Computed properties of Cr6AlP (Pm-3)

The starting structure is a calculated one, made by putting other elements into a structure from the Materials Project or the Crystallography Open Database and relaxing it with the learned potential PET-OMat.

Method
Our DFT code relaxed the cell in r2SCAN, with our DFT code's soft PAW datasets, plane waves to 500 eV, Gaussian smearing of 0.1 eV. A copy was also relaxed with the hybrid HSE06 (our DFT code) and PBEsol (our DFT code).

Computing times, on virtual CPUs of a shared AMD EPYC server
Method | k-points | One run
r2SCAN (our DFT code) | 9×9×9 | 27 s on 1 CPU
r2SCAN (VASP) | 9×9×9 | not given
PBEsol (our DFT code) | 9×9×9 | 16 s on 1 CPU
MS1 (VASP) | 9×9×9 | not given
r2SCAN+rVV10 (VASP) | 9×9×9 | not given
HSEsol (our DFT code) | 7×7×7 | 27 s on 4 CPUs
HSE06 (our DFT code) | 7×7×7 | 32 s on 4 CPUs
RPA@r2SCAN (VASP) | n/a | not given
PBEsol+DMFT (w2dynamics) | 12×12×12 | not given
One run is the wall time to compute the 8-atom cell from scratch, at fixed geometry with those k-points, plus any analysis of its bands, orbitals and charges, which differs between methods. The RPA's time for a cell covers about twenty starts of its program, on the primitive cell and several k-meshes, which count as one run. DMFT's k-points and times are for primitive cells, which can have fewer atoms, and one run covers its bands and all the iterations of its loop.

The properties listed below are for a state with no moment on Cr. The formation energy's elemental references include orthorhombic P. HSE06 tends to make a metal's bands too wide and its moments too large, so a GGA is often nearer to measurement. The density of states is a broadened average over interpolated bands, and can be 20% or more from the value at the Fermi level itself.

Properties
Property | Method and value
Formation energy (eV/atom) | r2SCAN gives −0.047, HSE06 gives 0.563, PBEsol gives −0.277
Volume per atom (Å³) | r2SCAN gives 11.33, HSE06 gives 11.07, PBEsol gives 11.20
Bulk modulus (GPa) | r2SCAN gives 251, HSE06 gives 272, PBEsol gives 253
Density of states at E_F (states/eV per atom) | r2SCAN gives 0.63, HSE06 gives 0.47, PBEsol gives 0.64
Shear modulus (GPa) | r2SCAN gives 156, HSE06 gives 161, PBEsol gives 154
Debye temperature from elasticity (K) | r2SCAN gives 706, HSE06 gives 715, PBEsol gives 701

It has no band gap in r2SCAN, and the states at the Fermi level are mainly Cr d. It has none in HSEsol or HSE06 either. The machine-learned potential SevenNet-l3i5 disagrees on the shear modulus, giving 70 GPa. Dynamical mean-field theory (PBEsol+DMFT in w2dynamics; U = 4.5 eV and J = 0.7 eV on Cr d; a static U of 2 eV on P p) describes the paramagnet at 600 K. Such results depend on U and J, and some true Mott insulators stay metals. The paramagnet is a Fermi liquid. It has a mass enhancement of 1.3 and no large unscreened d moment.

Stability
At 0 K, PBEsol finds no imaginary vibration at the zone centre. The RPA's numerical error is about 5 meV per atom in a crystal with a clear gap and 15 in one without, or at times three times that, so it doesn't resolve smaller differences. Its formation energies count from magnetic elements whose own energies can be 0.1 to 0.2 eV per atom off. In RPA@r2SCAN (VASP), at the r2SCAN geometry, this crystal's formation energy from the elements is −0.206 eV/atom.

Structure
The crystal is cubic, Pm-3 (No. 200), with a = 4.493 Å. Its sites are Al 1a (0, 0, 0); P 1b (1/2, 1/2, 1/2); Cr 6f (0, 1/2, 0.258).